Computed properties of Be2Hg4Te5Se (Cm)

This crystal was built from BeHg2Te3 (Cmc21) by replacing 16.7% of the Te by Se in an ordered pattern.

The geometry is from HSE06 (420 eV cutoff) under symmetry constraints. Values from r2SCAN, the machine-learned potential MACE-MPA-0+D3(BJ) and PBEsol follow a separate relaxation.

Computing times, on virtual CPUs of a shared Intel Xeon server
Method | k-points | One run
HSE06 | 3×3×3 | 3.8 min on 2 CPUs
PBEsol | 4×4×3 | 3 min on 1 CPU
r2SCAN | 4×4×3 | 3.8 min on 2 CPUs
MACE-MPA-0+D3(BJ) | n/a | under 1 s on 1 CPU
One run is the wall time to compute the 12-atom cell from scratch, at fixed geometry with those k-points, plus any analysis of its bands, orbitals and charges, which differs between methods. Semilocal runs correct the energies, forces and stresses of HSE06 for a coarse k-mesh, and a single run's time leaves them out.

Spin-orbit coupling is left out of the properties listed below, though the crystal holds Hg and Te. The HSE06 k-mesh is coarse, which can put its gap about 0.05 eV off.

data_Be2Hg4Te5Se
_symmetry_space_group_name_H-M 'Cm'
_symmetry_Int_Tables_number 8
_cell_length_a 7.524
_cell_length_b 13.096
_cell_length_c 7.092
_cell_angle_alpha 90
_cell_angle_beta 90.47
_cell_angle_gamma 90
loop_
_atom_site_label
_atom_site_fract_x
_atom_site_fract_y
_atom_site_fract_z
Be1 0.3508 0 0.5188
Be2 0.6347 0 0.9837
Se1 0.369 0 0.8397
Te1 0.6268 0 0.3379
Te2 0.1905 0.1474 0.3932
Te3 0.3117 0.3505 0.8895
Hg1 0.1771 0.1558 0.9954
Hg2 0.33 0.3402 0.4923

Be has 1 Se at 2.24 to 2.28 and 3 Te at 2.44 to 2.51 Å.

Property | HSE06 | r2SCAN | MACE-MPA-0+D3(BJ) | PBEsol
Band gap (eV) | 0.92 | 0.50 | n/a | 0.18
Formation energy (eV/atom) | −0.358 | −0.299 | −0.185 | −0.227
Volume per atom (Å³) | 29.12 | 29.33 | 28.96 | 28.47
Bulk modulus (GPa) | n/a | n/a | 48 | n/a
Harmonic-mean electron mass (m_e) | n/a | 0.080 | n/a | n/a
Harmonic-mean hole mass (m_e) | n/a | 0.15 | n/a | n/a

In HSE06 the gap is direct.

At 0 K, HSE06 finds no imaginary vibration at the zone centre.